Relaxed structures: CaBePH

In CaBePH, every Ca atom was replaced by Mg, Sr or Cd. Each began in the structure of CaBePH, and the atoms and the lattice relaxed within its symmetry.

CaBePH (P3m1), relaxed in LDA (Quantum ESPRESSO):
{"group": "P3m1", "cell": {"a": 3.707, "c": 4.24}, "sites": [["Be", "1b", "1/3", "2/3", 0.4451], ["Ca", "1a", 0, 0, 0.0041], ["H", "1b", "1/3", "2/3", 0.0974], ["P", "1c", "2/3", "1/3", 0.54]]}

MgBePH (P3m1), relaxed in LDA (Quantum ESPRESSO):
{"group": "P3m1", "cell": {"a": 3.535, "c": 4.232}, "sites": [["Be", "1b", "1/3", "2/3", 0.4369], ["H", "1b", "1/3", "2/3", 0.0924], ["Mg", "1a", 0, 0, 0.9863], ["P", "1c", "2/3", "1/3", 0.5712]]}

MgBePH (P3m1), relaxed in HSEsol (our DFT code):
{"group": "P3m1", "cell": {"a": 3.557, "c": 4.297}, "sites": [["Be", "1b", "1/3", "2/3", 0.438], ["H", "1b", "1/3", "2/3", 0.0971], ["Mg", "1a", 0, 0, 0.9794], ["P", "1c", "2/3", "1/3", 0.5722]]}

MgBePH (P3m1), relaxed in HSE06 (our DFT code):
{"group": "P3m1", "cell": {"a": 3.568, "c": 4.34}, "sites": [["Be", "1b", "1/3", "2/3", 0.4383], ["H", "1b", "1/3", "2/3", 0.1007], ["Mg", "1a", 0, 0, 0.9744], ["P", "1c", "2/3", "1/3", 0.5732]]}

SrBePH (P3m1), relaxed in LDA (Quantum ESPRESSO):
{"group": "P3m1", "cell": {"a": 3.828, "c": 4.505}, "sites": [["Be", "1b", "1/3", "2/3", 0.444], ["H", "1b", "1/3", "2/3", 0.1186], ["P", "1c", "2/3", "1/3", 0.5276], ["Sr", "1a", 0, 0, 0.9965]]}

SrBePH (P3m1), relaxed in HSEsol (our DFT code):
{"group": "P3m1", "cell": {"a": 3.862, "c": 4.577}, "sites": [["Be", "1b", "1/3", "2/3", 0.4409], ["H", "1b", "1/3", "2/3", 0.1204], ["P", "1c", "2/3", "1/3", 0.5291], ["Sr", "1a", 0, 0, 0.9962]]}

SrBePH (P3m1), relaxed in HSE06 (our DFT code):
{"group": "P3m1", "cell": {"a": 3.885, "c": 4.639}, "sites": [["Be", "1b", "1/3", "2/3", 0.4392], ["H", "1b", "1/3", "2/3", 0.1236], ["P", "1c", "2/3", "1/3", 0.5292], ["Sr", "1a", 0, 0, 0.9946]]}

CdBePH (P3m1), unstable to distortion according to a learned potential, relaxed in PBEsol (our DFT code):
{"group": "P3m1", "cell": {"a": 3.598, "c": 4.597}, "sites": [["Be", "1b", "1/3", "2/3", 0.4357], ["Cd", "1a", 0, 0, 0.9744], ["H", "1b", "1/3", "2/3", 0.1073], ["P", "1c", "2/3", "1/3", 0.5694]]}

CdBePH (P3m1), unstable to distortion according to a learned potential, relaxed in LDA (Quantum ESPRESSO):
{"group": "P3m1", "cell": {"a": 3.562, "c": 4.52}, "sites": [["Be", "1b", "1/3", "2/3", 0.4338], ["Cd", "1a", 0, 0, 0.9814], ["H", "1b", "1/3", "2/3", 0.1028], ["P", "1c", "2/3", "1/3", 0.5687]]}

CdBePH (P3m1), unstable to distortion according to a learned potential, relaxed in HSEsol (our DFT code):
{"group": "P3m1", "cell": {"a": 3.591, "c": 4.654}, "sites": [["Be", "1b", "1/3", "2/3", 0.4401], ["Cd", "1a", 0, 0, 0.9614], ["H", "1b", "1/3", "2/3", 0.1158], ["P", "1c", "2/3", "1/3", 0.5693]]}

CdBePH (P3m1), unstable to distortion according to a learned potential, relaxed in HSE06 (our DFT code):
{"group": "P3m1", "cell": {"a": 3.607, "c": 4.794}, "sites": [["Be", "1b", "1/3", "2/3", 0.4422], ["Cd", "1a", 0, 0, 0.9483], ["H", "1b", "1/3", "2/3", 0.1263], ["P", "1c", "2/3", "1/3", 0.57]]}

SrBePH (P3m1), held on the lattice of CaBePH, relaxed in LDA (Quantum ESPRESSO):
{"group": "P3m1", "cell": {"a": 3.707, "c": 4.24}, "sites": [["Be", "1b", "1/3", "2/3", 0.4508], ["H", "1b", "1/3", "2/3", 0.1102], ["P", "1c", "2/3", "1/3", 0.5258], ["Sr", "1a", 0, 0, 0]]}

SrBePH (P3m1), held on the lattice of CaBePH, relaxed in HSEsol (our DFT code):
{"group": "P3m1", "cell": {"a": 3.741, "c": 4.343}, "sites": [["Be", "1b", "1/3", "2/3", 0.4459], ["H", "1b", "1/3", "2/3", 0.1133], ["P", "1c", "2/3", "1/3", 0.5279], ["Sr", "1a", 0, 0, 0.9997]]}

SrBePH (P3m1), held on the lattice of CaBePH, relaxed in HSE06 (our DFT code):
{"group": "P3m1", "cell": {"a": 3.761, "c": 4.405}, "sites": [["Be", "1b", "1/3", "2/3", 0.4437], ["H", "1b", "1/3", "2/3", 0.1166], ["P", "1c", "2/3", "1/3", 0.5281], ["Sr", "1a", 0, 0, 0.9983]]}
